Relaxed structures: CuTi2As3

In CuTi2As3, every Cu atom was replaced by Li, Ag or Au. Each began in the structure of CuTi2As3, and the atoms and the lattice relaxed within its symmetry.

CuTi2As3 (P-4m2), relaxed in LDA (GPAW):
{"group": "P-4m2", "cell": {"a": 3.474, "c": 7.588}, "sites": [["As", "1b", 0.5, 0.5, 0], ["As", "2g", 0, 0.5, 0.6278], ["Cu", "1a", 0, 0, 0], ["Ti", "2g", 0, 0.5, 0.2719]]}

CuTi2As3 (P-4m2), relaxed in rSCAN (VASP):
{"group": "P-4m2", "cell": {"a": 3.532, "c": 7.714}, "sites": [["As", "1b", 0.5, 0.5, 0], ["As", "2g", 0, 0.5, 0.6291], ["Cu", "1a", 0, 0, 0], ["Ti", "2g", 0, 0.5, 0.2736]]}

CuTi2As3 (P-4m2), relaxed in OFR2 (VASP):
{"group": "P-4m2", "cell": {"a": 3.519, "c": 7.687}, "sites": [["As", "1b", 0.5, 0.5, 0], ["As", "2g", 0, 0.5, 0.6285], ["Cu", "1a", 0, 0, 0], ["Ti", "2g", 0, 0.5, 0.2731]]}

LiTi2As3 (P-4m2), relaxed in PBEsol (our DFT code):
{"group": "P-4m2", "cell": {"a": 3.562, "c": 7.488}, "sites": [["As", "1b", 0.5, 0.5, 0], ["As", "2g", 0, 0.5, 0.6413], ["Li", "1a", 0, 0, 0], ["Ti", "2g", 0, 0.5, 0.2803]]}

LiTi2As3 (P-4m2), relaxed in LDA (GPAW):
{"group": "P-4m2", "cell": {"a": 3.534, "c": 7.425}, "sites": [["As", "1b", 0.5, 0.5, 0], ["As", "2g", 0, 0.5, 0.6421], ["Li", "1a", 0, 0, 0], ["Ti", "2g", 0, 0.5, 0.2806]]}

LiTi2As3 (P-4m2), relaxed in rSCAN (VASP):
{"group": "P-4m2", "cell": {"a": 3.597, "c": 7.556}, "sites": [["As", "1b", 0.5, 0.5, 0], ["As", "2g", 0, 0.5, 0.6419], ["Li", "1a", 0, 0, 0], ["Ti", "2g", 0, 0.5, 0.2811]]}

LiTi2As3 (P-4m2), relaxed in OFR2 (VASP):
{"group": "P-4m2", "cell": {"a": 3.583, "c": 7.52}, "sites": [["As", "1b", 0.5, 0.5, 0], ["As", "2g", 0, 0.5, 0.6416], ["Li", "1a", 0, 0, 0], ["Ti", "2g", 0, 0.5, 0.2812]]}

LiTi2As3 (P-4m2), relaxed in HSE06 (our DFT code):
{"group": "P-4m2", "cell": {"a": 3.571, "c": 7.551}, "sites": [["As", "1b", 0.5, 0.5, 0], ["As", "2g", 0, 0.5, 0.6363], ["Li", "1a", 0, 0, 0], ["Ti", "2g", 0, 0.5, 0.2773]]}

AgTi2As3 (P-4m2), relaxed in PBEsol (our DFT code):
{"group": "P-4m2", "cell": {"a": 3.618, "c": 7.695}, "sites": [["Ag", "1a", 0, 0, 0], ["As", "1b", 0.5, 0.5, 0], ["As", "2g", 0, 0.5, 0.6305], ["Ti", "2g", 0, 0.5, 0.2827]]}

AgTi2As3 (P-4m2), relaxed in LDA (GPAW):
{"group": "P-4m2", "cell": {"a": 3.586, "c": 7.638}, "sites": [["Ag", "1a", 0, 0, 0], ["As", "1b", 0.5, 0.5, 0], ["As", "2g", 0, 0.5, 0.6303], ["Ti", "2g", 0, 0.5, 0.2823]]}

AgTi2As3 (P-4m2), relaxed in rSCAN (VASP):
{"group": "P-4m2", "cell": {"a": 3.651, "c": 7.772}, "sites": [["Ag", "1a", 0, 0, 0], ["As", "1b", 0.5, 0.5, 0], ["As", "2g", 0, 0.5, 0.6307], ["Ti", "2g", 0, 0.5, 0.2845]]}

AgTi2As3 (P-4m2), relaxed in OFR2 (VASP):
{"group": "P-4m2", "cell": {"a": 3.633, "c": 7.734}, "sites": [["Ag", "1a", 0, 0, 0], ["As", "1b", 0.5, 0.5, 0], ["As", "2g", 0, 0.5, 0.6303], ["Ti", "2g", 0, 0.5, 0.284]]}

AgTi2As3 (P-4m2), relaxed in HSE06 (our DFT code):
{"group": "P-4m2", "cell": {"a": 3.641, "c": 7.743}, "sites": [["Ag", "1a", 0, 0, 0], ["As", "1b", 0.5, 0.5, 0], ["As", "2g", 0, 0.5, 0.6294], ["Ti", "2g", 0, 0.5, 0.285]]}

AuTi2As3 (P-4m2), relaxed in PBEsol (our DFT code):
{"group": "P-4m2", "cell": {"a": 3.617, "c": 7.736}, "sites": [["As", "1b", 0.5, 0.5, 0], ["As", "2g", 0, 0.5, 0.6263], ["Au", "1a", 0, 0, 0], ["Ti", "2g", 0, 0.5, 0.2805]]}

AuTi2As3 (P-4m2), relaxed in LDA (GPAW):
{"group": "P-4m2", "cell": {"a": 3.596, "c": 7.681}, "sites": [["As", "1b", 0.5, 0.5, 0], ["As", "2g", 0, 0.5, 0.6264], ["Au", "1a", 0, 0, 0], ["Ti", "2g", 0, 0.5, 0.2809]]}

AuTi2As3 (P-4m2), relaxed in rSCAN (VASP):
{"group": "P-4m2", "cell": {"a": 3.645, "c": 7.822}, "sites": [["As", "1b", 0.5, 0.5, 0], ["As", "2g", 0, 0.5, 0.6259], ["Au", "1a", 0, 0, 0], ["Ti", "2g", 0, 0.5, 0.2824]]}

AuTi2As3 (P-4m2), relaxed in OFR2 (VASP):
{"group": "P-4m2", "cell": {"a": 3.631, "c": 7.776}, "sites": [["As", "1b", 0.5, 0.5, 0], ["As", "2g", 0, 0.5, 0.6257], ["Au", "1a", 0, 0, 0], ["Ti", "2g", 0, 0.5, 0.2816]]}

AuTi2As3 (P-4m2), relaxed in HSE06 (our DFT code):
{"group": "P-4m2", "cell": {"a": 3.633, "c": 7.788}, "sites": [["As", "1b", 0.5, 0.5, 0], ["As", "2g", 0, 0.5, 0.6254], ["Au", "1a", 0, 0, 0], ["Ti", "2g", 0, 0.5, 0.283]]}
